Tetragonal Ba2CdIn7 from first principles

This crystal was derived from Ba2AgIn7 (P-4m2) by replacing Ag by Cd.

We optimised the atoms and lattice with plane-wave r2SCAN in VASP, keeping the symmetry. For comparison we relaxed it with PBEsol (VASP) and the machine-learned potential PET-OMAD-S.

Computing times, on virtual CPUs of a shared Intel Xeon server
Method | k-points | One run
r2SCAN (VASP) | 7×7×3 | not given
r2SCAN (GPAW) | 7×7×3 | 12 min on 8 CPUs
PBEsol (VASP) | 7×7×3 | not given
MS0 (VASP) | 7×7×3 | not given
PET-OMAD-S | n/a | under 1 s on 1 CPU
One run is the wall time to compute the 10-atom cell from scratch, at fixed geometry with those k-points, plus any analysis of its bands, orbitals and charges, which differs between methods.

In a related crystal, the density of states at E_F still moved on a denser k-mesh. The density of states is a broadened average over interpolated bands, and can be 20% or more from the value at the Fermi level itself.

The crystal is tetragonal (P-4m2). Its primitive cell in extended XYZ format, in Å:
10
Lattice="4.9509 0 0 0 4.9509 0 0 0 12.1874" pbc="T T T"
Cd 0 0 0
In 2.475 2.475 0
In 2.475 2.475 6.094
In 0 0 6.094
In 0 2.475 7.741
In 2.475 0 4.447
In 0 2.475 10.577
In 2.475 0 1.61
Ba 0 2.475 3.045
Ba 2.475 0 9.143

Property | r2SCAN | PBEsol | PET-OMAD-S
Formation energy (eV/atom) | −0.501 | −0.399 | −0.388
Volume per atom (Å³) | 29.87 | 28.78 | 28.83
Density of states at E_F (states/eV per atom) | 0.32 | 0.34 | n/a

It has no band gap in r2SCAN, and the states at the Fermi level are mainly In p.

At 0 K, PET-OMAD-S finds a vibration that is very soft or unstable.